Relaxed structures: CaZnF4

In CaZnF4, one Ca atom in 4 was replaced by Al or Ag. All runs used one cell of 24 atoms, in which the atoms and the lattice relaxed.

CaZnF4 (Cmmm), relaxed in PBEsol (VASP):
{"group": "Cmmm", "cell": {"a": 6.891, "b": 7.06, "c": 3.353}, "sites": [["Ca", "2a", 0, 0, 0], ["F", "4h", 0.2121, 0, 0.5], ["F", "4i", 0, 0.3184, 0], ["Zn", "2c", 0, 0.5, 0.5]]}

Al substituting for Ca in CaZnF4 (Cmmm), 1 in 4, spin-polarized, relaxed in PBEsol (VASP):
{"group": "Immm", "cell": {"a": 6.854, "b": 6.99, "c": 13.25}, "sites": [["Al", "2a", 0, 0, 0], ["Ca", "2c", 0, 0, 0.5], ["Ca", "4i", 0, 0, 0.2437], ["F", "4g", 0, 0.2634, 0], ["F", "4h", 0, 0.3168, 0.5], ["F", "8l", 0, 0.3184, 0.2603], ["F", "8m", 0.1851, 0, 0.1014], ["F", "8m", 0.2108, 0, 0.3718], ["Zn", "4j", 0, 0.5, 0.1262], ["Zn", "4j", 0, 0.5, 0.3805]]}

Ag substituting for Ca in CaZnF4 (Cmmm), 1 in 4, spin-polarized, relaxed in PBEsol (VASP):
{"group": "Immm", "cell": {"a": 6.947, "b": 7.088, "c": 13.183}, "sites": [["Ag", "2a", 0, 0, 0], ["Ca", "2c", 0, 0, 0.5], ["Ca", "4i", 0, 0, 0.2464], ["F", "4g", 0, 0.3228, 0], ["F", "4h", 0, 0.3172, 0.5], ["F", "8l", 0, 0.3188, 0.2523], ["F", "8m", 0.2117, 0, 0.3727], ["F", "8m", 0.2133, 0, 0.1204], ["Zn", "4j", 0, 0.5, 0.1253], ["Zn", "4j", 0, 0.5, 0.3768]]}
